Relaxed structures: Sr3SeF3

In Sr3SeF3, one F atom in 12 was replaced by O or Cl. All runs used one cell of 28 atoms, in which the atoms and the lattice relaxed.

Sr3SeF3 (R-3), relaxed in r2SCAN:
{"group": "R-3", "cell": {"a": 7.284, "c": 21.087}, "sites": [["F", "18f", 0.0011, 0.3362, 0.8723], ["Se", "6c", 0, 0, 0.3334], ["Sr", "18f", 0.0003, 0.3272, 0.0881]]}

Sr3SeF3 (R-3), relaxed in PBEsol:
{"group": "R-3", "cell": {"a": 7.218, "c": 20.936}, "sites": [["F", "18f", 0.0008, 0.3355, 0.8726], ["Se", "6c", 0, 0, 0.3334], ["Sr", "18f", 0.0001, 0.3274, 0.088]]}

Sr3SeF3 (R-3), relaxed in r2SCAN+D3(BJ):
{"group": "R-3", "cell": {"a": 7.248, "c": 21.005}, "sites": [["F", "18f", 0.0012, 0.6645, 0.8724], ["Se", "6c", 0, 0, 0.3334], ["Sr", "18f", 0.0004, 0.6738, 0.088]]}

O substituting for F in Sr3SeF3 (R-3), 1 in 12, spin-polarized, relaxed in r2SCAN:
28
Lattice="-3.6234 -6.2777 0.011 3.6271 -6.2799 0.0121 -3.6224 -2.117 14.2132" pbc="T T T"
Se -0.004 -8.361 0.022
Se -0.005 -4.2 0.012
Sr -2.458 -8.323 1.865
Sr 1.252 -6.271 1.872
Sr -2.445 -4.234 1.857
F -1.219 -10.418 2.741
F -1.182 -6.293 2.734
F -1.254 -2.113 2.731
F -2.453 -8.382 4.387
F 1.196 -6.249 4.393
F -2.398 -4.186 4.379
Sr -1.193 -10.459 5.187
Sr -1.228 -6.292 5.181
Sr -1.232 -2.064 5.181
Se -0.041 -8.373 7.071
Se -3.609 -6.245 7.072
Sr -2.302 -12.756 9.12
Sr -2.494 -8.36 9.1
Sr -2.392 -4.116 9.092
F -1.248 -10.489 9.837
O -4.787 -8.455 9.814
F -1.164 -6.263 9.829
F -2.418 -12.54 11.579
F -2.302 -8.378 11.563
F -2.468 -4.3 11.552
Sr -4.827 -8.417 12.217
Sr -1.173 -6.32 12.349
Sr -1.192 -10.472 12.357

O substituting for F in Sr3SeF3 (R-3), 1 in 12, spin-polarized, relaxed in PBEsol:
28
Lattice="-3.5938 -6.2268 0.0104 3.5978 -6.2291 0.0106 -3.5948 -2.0976 14.0853" pbc="T T T"
Se -0.005 -8.292 0.021
Se -0.005 -4.167 0.009
Sr -2.431 -8.27 1.841
Sr 1.228 -6.22 1.85
Sr -2.417 -4.188 1.835
F -1.192 -10.361 2.704
F -1.204 -6.242 2.697
F -1.227 -2.068 2.694
F -2.43 -8.324 4.35
F -2.371 -4.145 4.343
F 1.178 -6.197 4.356
Sr -1.179 -10.376 5.147
Sr -1.22 -6.245 5.142
Sr -1.222 -2.045 5.143
Se -0.04 -8.306 7.01
Se -3.58 -6.195 7.009
Sr -2.288 -12.646 9.029
Sr -2.478 -8.295 9.011
Sr -2.368 -4.078 9.004
F -1.237 -10.407 9.745
O -4.75 -8.378 9.721
F -1.162 -6.209 9.738
F -2.407 -12.449 11.485
F -2.279 -8.31 11.469
F -2.451 -4.245 11.461
Sr -4.787 -8.345 12.108
Sr -1.187 -10.391 12.245
Sr -1.17 -6.26 12.237

O substituting for F in Sr3SeF3 (R-3), 1 in 12, spin-polarized, relaxed in r2SCAN+D3(BJ):
28
Lattice="-3.6066 -6.2469 0.0111 3.6087 -6.2481 0.0121 -3.6054 -2.1071 14.1614" pbc="T T T"
Se -0.006 -8.318 0.023
Se -0.006 -4.18 0.011
Sr -2.436 -4.217 1.848
Sr -2.45 -8.28 1.856
Sr 1.249 -6.24 1.863
F -1.217 -10.366 2.729
F -1.177 -6.26 2.722
F -1.247 -2.105 2.719
F -2.442 -8.339 4.372
F 1.19 -6.22 4.377
F -2.39 -4.165 4.364
Sr -1.194 -10.406 5.172
Sr -1.22 -6.257 5.165
Sr -1.224 -2.059 5.168
Se -0.042 -8.331 7.047
Se -3.593 -6.215 7.047
Sr -2.297 -12.683 9.084
Sr -2.484 -8.324 9.061
Sr -2.376 -4.1 9.054
F -1.243 -10.438 9.801
O -4.767 -8.412 9.776
F -1.157 -6.232 9.793
F -2.407 -12.476 11.539
F -2.295 -8.337 11.522
F -2.454 -4.278 11.511
Sr -4.809 -8.375 12.175
Sr -1.185 -10.417 12.315
Sr -1.165 -6.291 12.307

Cl substituting for F in Sr3SeF3 (R-3), 1 in 12, relaxed in r2SCAN:
28
Lattice="-3.7287 -6.3724 0.0204 3.7066 -6.3599 -0.0467 -3.8506 -2.0989 14.1745" pbc="T T T"
Se -0.087 -8.456 -0.007
Se -0.076 -4.275 -0.004
Sr 1.264 -6.371 1.84
Sr -2.567 -8.482 1.919
Sr -2.557 -4.261 1.928
F -1.302 -10.597 2.693
F -1.279 -6.364 2.701
F -1.268 -2.163 2.724
F 1.217 -6.385 4.306
F -2.509 -8.485 4.37
F -2.539 -4.256 4.377
Sr -1.323 -10.631 5.162
Sr -1.255 -6.329 5.16
Sr -1.219 -2.185 5.205
Se 0.03 -8.478 6.993
Se -3.766 -6.398 7.043
Sr -2.687 -12.534 8.837
Sr -2.29 -8.46 8.865
Sr -2.652 -4.331 8.937
F -1.349 -10.685 9.683
F -1.322 -6.223 9.691
Cl -4.867 -8.447 10.014
F -1.817 -8.456 11.271
F -2.8 -12.649 11.483
F -2.782 -4.254 11.509
Sr -1.476 -10.631 12.232
Sr -1.455 -6.292 12.244
Sr -5.635 -8.46 12.727

Cl substituting for F in Sr3SeF3 (R-3), 1 in 12, relaxed in PBEsol:
28
Lattice="-3.6943 -6.3136 0.015 3.6728 -6.3015 -0.0447 -3.8022 -2.0755 14.0592" pbc="T T T"
Se -0.076 -8.381 -0.002
Se -0.065 -4.231 0.003
Sr 1.253 -6.311 1.827
Sr -2.534 -8.406 1.896
Sr -2.523 -4.221 1.906
F -1.276 -10.507 2.662
F -1.271 -6.309 2.67
F -1.249 -2.132 2.695
F -2.484 -8.415 4.338
F 1.203 -6.32 4.28
F -2.502 -4.215 4.345
Sr -1.303 -10.532 5.12
Sr -1.242 -6.275 5.119
Sr -1.205 -2.163 5.164
Se 0.033 -8.4 6.935
Se -3.73 -6.342 6.983
Sr -2.655 -12.41 8.75
Sr -2.269 -8.376 8.797
Sr -2.621 -4.292 8.856
F -1.327 -10.575 9.598
F -1.296 -6.169 9.607
Cl -4.844 -8.362 9.891
F -1.866 -8.373 11.202
F -2.749 -12.529 11.397
F -2.734 -4.214 11.419
Sr -1.443 -10.525 12.138
Sr -1.42 -6.232 12.151
Sr -5.533 -8.376 12.608

Cl substituting for F in Sr3SeF3 (R-3), 1 in 12, relaxed in r2SCAN+D3(BJ):
28
Lattice="-3.7068 -6.3415 0.0217 3.6874 -6.3305 -0.0483 -3.8351 -2.0877 14.1158" pbc="T T T"
Se -0.089 -8.414 -0.01
Se -0.079 -4.256 -0.004
Sr 1.262 -6.342 1.826
Sr -2.555 -8.437 1.908
Sr -2.549 -4.243 1.919
F -1.296 -10.545 2.68
F -1.271 -6.333 2.685
F -1.263 -2.154 2.71
F 1.211 -6.355 4.289
F -2.494 -8.442 4.356
F -2.526 -4.236 4.362
Sr -1.319 -10.58 5.143
Sr -1.244 -6.295 5.14
Sr -1.209 -2.179 5.185
Se 0.034 -8.438 6.961
Se -3.746 -6.367 7.015
Sr -2.673 -12.474 8.797
Sr -2.278 -8.425 8.822
Sr -2.631 -4.304 8.9
F -1.34 -10.635 9.639
F -1.317 -6.195 9.647
Cl -4.834 -8.399 9.986
F -1.787 -8.417 11.219
F -2.792 -12.59 11.436
F -2.774 -4.232 11.462
Sr -1.478 -10.582 12.182
Sr -1.46 -6.26 12.194
Sr -5.631 -8.416 12.681
